Trigonal InGa5P3Bi3 from first principles

This crystal was derived from InAl5P3Sb3 (P3m1; itself made from AlP by substitution) by replacing Al by Ga, then replacing Sb by Bi.

Method
Our DFT code relaxed the cell in r2SCAN, with our DFT code's soft PAW datasets, plane waves to 500 eV, Gaussian smearing of 0.1 eV. A copy was also relaxed with PBEsol (our DFT code), the machine-learned potential MACE-MPA-0 and optPBE-vdW (VASP).

Computing times, on virtual CPUs of a shared AMD EPYC server
Method | k-points | One run
r2SCAN (our DFT code) | 9×9×2 | 2.1 min on 1 CPU
PBEsol (our DFT code) | 9×9×2 | 78 s on 1 CPU
optPBE-vdW (VASP) | 9×9×2 | not given
r2SCAN+SOC (our DFT code) | 9×9×2 | 93 s on 4 CPUs
HSE06 (VASP) | 5×5×1 | not given
MACE-MPA-0 | n/a | under 1 s on 1 CPU
One run is the wall time to compute the 12-atom cell from scratch, at fixed geometry with those k-points, plus any analysis of its bands, orbitals and charges, which differs between methods.

The formation energy's elemental references include orthorhombic P. optPBE-vdW is a nonlocal van der Waals functional whose exchange was fitted to molecular dimers. The density of states is a broadened average over interpolated bands, and can be 20% or more from the value at the Fermi level itself.

Structure
The crystal is trigonal (P3m1). Its primitive cell in extended XYZ format, in Å:
12
Lattice="4.1947 0 0 -2.0973 3.6327 0 0 0 21.0613" pbc="T T T"
Ga 0 2.422 3.903
Ga 2.097 1.211 6.895
Ga 0 0 10.718
Ga 0 2.422 13.739
Ga 2.097 1.211 17.555
P 2.097 1.211 4.532
P 0 2.422 11.383
P 0 0 18.228
In 0 0 20.765
Bi 0 2.422 1.13
Bi 0 0 7.97
Bi 2.097 1.211 14.815

Properties
Property | r2SCAN | PBEsol | MACE-MPA-0 | optPBE-vdW
Formation energy (eV/atom) | −0.099 | −0.014 | −0.070 | n/a
Volume per atom (Å³) | 26.74 | 26.44 | 27.74 | 28.16
Bulk modulus (GPa) | n/a | 52 | 42 | n/a
Density of states within 0.4 eV of E_F (states/eV per atom) | 0.16 | 0.21 | n/a | 0.22
Highest phonon at Γ (cm⁻¹) | 336 | 326 | 318 | n/a

It has no band gap in r2SCAN.

Stability
At 0 K, r2SCAN finds no imaginary vibration at the zone centre, though MACE-MPA-0 finds a vibration that is very soft or unstable.